Relaxed structures: LaYN2

In LaYN2, every Y atom was replaced by V, In or Lu. Each began in the structure of LaYN2, and the atoms and the lattice relaxed within its symmetry.

LaYN2 (P4/mmm), unstable to distortion according to a learned potential, relaxed in PBEsol (VASP):
{"group": "P4/mmm", "cell": {"a": 3.584, "c": 5.071}, "sites": [["La", "1a", 0, 0, 0], ["N", "1b", 0, 0, 0.5], ["N", "1c", 0.5, 0.5, 0], ["Y", "1d", 0.5, 0.5, 0.5]]}

LaLuN2 (P4/mmm), unstable to distortion according to a learned potential, relaxed in PBEsol (VASP):
{"group": "P4/mmm", "cell": {"a": 3.545, "c": 5.016}, "sites": [["La", "1a", 0, 0, 0], ["Lu", "1d", 0.5, 0.5, 0.5], ["N", "1b", 0, 0, 0.5], ["N", "1c", 0.5, 0.5, 0]]}

LaInN2 (P4/mmm), held on the lattice of LaYN2, relaxed in PBEsol (VASP):
{"group": "P4/mmm", "cell": {"a": 3.584, "c": 5.07}, "sites": [["In", "1d", 0.5, 0.5, 0.5], ["La", "1a", 0, 0, 0], ["N", "1b", 0, 0, 0.5], ["N", "1c", 0.5, 0.5, 0]]}
